Tetragonal Ga5NAs4 from first principles

This crystal was derived from Ga5PAs4 (I-4m2; itself made from GaAs by substitution) by replacing P by N.

r2SCAN: meta-GGA DFT (our DFT code), gave the structure
G0W0@r2SCAN: many-body GW (VASP), at the r2SCAN geometry
PBEsol: plane-wave DFT (our DFT code), relaxed for itself

Computing times, on virtual CPUs of a shared AMD EPYC server
Method | k-points | One run
r2SCAN (our DFT code) | 6×6×6 | 82 s on 1 CPU
PBEsol (our DFT code) | 6×6×6 | 55 s on 1 CPU
MS-PBEl (VASP) | 6×6×6 | not given
r2SCAN+D4+SOC (our DFT code) | 6×6×6 | 2.6 min on 2 CPUs
HSE06 (our DFT code) | 4×4×4 | 1.9 min on 2 CPUs
G0W0@r2SCAN (VASP) | 3×3×3 | not given
evGW@r2SCAN (VASP) | 3×3×3 | not given
One run is the wall time to compute the 10-atom cell from scratch, at fixed geometry with those k-points, plus any analysis of its bands, orbitals and charges, which differs between methods. Semilocal runs correct the energies, forces and stresses of HSE06 (our DFT code) for a coarse k-mesh, and a single run's time leaves them out.

The G0W0@r2SCAN gap is rough, as its basis and k-mesh aren't fully converged.

{"space_group": "I-4m2 (No. 119)", "abc_angstrom": [3.859, 3.859, 26.882], "angles": [90, 90, 90], "sites": [["N", "2c", 0, 0.5, 0.25], ["Ga", "4e", 0, 0, 0.2161], ["Ga", "4e", 0, 0, 0.3915], ["Ga", "2a", 0, 0, 0], ["As", "4f", 0, 0.5, 0.0542], ["As", "4f", 0.5, 0, 0.1622]]}

At 0 K, r2SCAN finds no imaginary vibration at the zone centre.

Band gap (eV): r2SCAN gives 0.36, G0W0@r2SCAN gives 0.81, PBEsol gives 0.00
Formation energy (eV/atom): r2SCAN gives −0.310, PBEsol gives −0.197
Volume per atom (Å³): r2SCAN gives 20.02, PBEsol gives 19.95
Bulk modulus (GPa): PBEsol gives 81

In r2SCAN the gap is direct; the valence edge is mainly As p; the conduction edge is mainly Ga s and Ga p. evGW@r2SCAN tends to overestimate gaps. The self-consistent evGW@r2SCAN in the program VASP gives a band gap of 0.89 eV.